MgCuSi2N4 (Pc)

MgCuSi2N4 was modelled from MgZnSi2N4 (Pc; itself made from MgSiN2 by substitution) by replacing Zn by Cu.

We optimised the atoms and lattice with plane-wave PBEsol in VASP, keeping the symmetry. For comparison we relaxed it with the machine-learned potential PET-OMat-S.

Computing times, on virtual CPUs of a shared Intel Xeon server
Method | k-points | One run
PBEsol (VASP) | 6×5×6 | 4.6 min on 4 CPUs
PET-OMat-S | n/a | 1 s on 1 CPU
One run is the wall time to compute the 16-atom cell from scratch, at fixed geometry with those k-points, plus any analysis of its bands, orbitals and charges, which differs between methods.

The density of states is a broadened average over interpolated bands, and can be 20% or more from the value at the Fermi level itself. Bulk MgCuSi2N4 was computed with parallel spins. At its relaxed geometry under PBEsol, one antiparallel start ends about 30 meV per magnetic atom higher, and no other order was tried.

Property | PBEsol | PET-OMat-S
Formation energy (eV/atom) | −0.882 | −0.798
Spin moment per atom (μB) | 0.11 | n/a
Volume per atom (Å³) | 10.36 | 10.61
Bulk modulus (GPa) | n/a | 173
Density of states within 0.4 eV of E_F (states/eV per atom) | 0.34 | n/a

It has no band gap in PBEsol, and the states at the Fermi level are mainly Cu d and N p.

At 0 K, PET-OMat-S finds no imaginary vibration in a supercell of 64 atoms.

data_MgCuSi2N4
_symmetry_space_group_name_H-M 'Pc'
_symmetry_Int_Tables_number 7
_cell_length_a 4.968
_cell_length_b 6.394
_cell_length_c 5.219
_cell_angle_alpha 90
_cell_angle_beta 90.33
_cell_angle_gamma 90
loop_
_atom_site_label
_atom_site_fract_x
_atom_site_fract_y
_atom_site_fract_z
N1 0.4042 0.0928 0.1081
N2 0.9119 0.5996 0.3961
N3 0.3517 0.6516 0.051
N4 0.8474 0.1547 0.4423
Mg1 0.491 0.6325 0.4224
Si1 0.0054 0.6238 0.0724
Si2 0.495 0.1249 0.4282
Cu1 0.9854 0.1181 0.0795